Crystal record: Gd3Pd4As2P2 (Pmmm)

The starting structure is that of Eu3Pd4As4 (Pmmm), with Eu replaced by Gd, and the As on one of its sites replaced by P.

Method
VASP relaxed the atoms and the lattice in PBE+U, with PBE PAW potentials (P, As, Pd, Gd), a 520 eV cutoff, Gaussian smearing of 0.1 eV, U = 6 eV on Gd f and 7×6×2 k-points along the computed cell's own vectors. The spins are collinear and spin–orbit coupling is left out, so no moment has an orbital part. An atom's moment is the part within a sphere round it, so the atoms' moments needn't add up to the cell's. In a test, a search of spin orders like the one below ended with antiparallel spins for three in four known antiferromagnets, and with parallel ones for seven in eight ferromagnets.

Computing times, on virtual CPUs of a shared server
Method | k-points | Work | Runs | Total CPU time
PBE+U (VASP) | 7×6×2 | 1 cell of 11 atoms, relaxed | 6 | 36 h
A total includes any relaxation, mostly from another method's geometry, and further runs for band edges, spin states, other properties or references, whose cells and meshes can differ.

The PBE+U formation energy is against the pure elements, each relaxed by the same method, and has no fitted corrections. In a test on known compounds, such values lay typically 0.05 eV per atom from measured enthalpies, and over 0.18 in one case of ten. It doesn't show whether the crystal is stable against other compounds.

Structure
The crystal is orthorhombic, Pmmm (No. 47), with a = 4.078 Å, b = 4.167 Å, c = 12.465 Å. These and the sites are of the conventional cell, and the computed one has 11 atoms.

Element | Site | Position | Spin moment in PBE+U (μB)
P | 2r | 0, 1/2, 0.0915 | −0.03
As | 2q | 0, 0, 0.3749 | −0.02
Pd | 2q | 0, 0, 0.1780 | 0.00
Pd | 1d | 1/2, 0, 1/2 | 0.00
Pd | 1g | 0, 1/2, 1/2 | −0.01
Gd | 2t | 1/2, 1/2, 0.2914 | 6.92
Gd | 1b | 1/2, 0, 0 | 6.92

Results
Net spin moment of the 11-atom cell: PBE+U gives 21.64 μB
Formation energy: PBE+U gives −1.030 eV/atom
Volume: PBE+U gives 19.25 Å³ per atom

In PBE+U the state given has parallel spins, and no gap or one of under 0.1 eV. Its spins started with sizes of 7 μB on Gd. The crystal was first relaxed from a start with parallel spins, and two other patterns of signs were then tried at that geometry. The first state is the one given. The nearest other had antiparallel spins that cancel, and lay 2 meV per atom of Gd above it. So small a difference leaves the true order open. The relaxation kept the symmetry of the atoms and their starting spins. Any distortions of under 0.02 Å were then averaged out.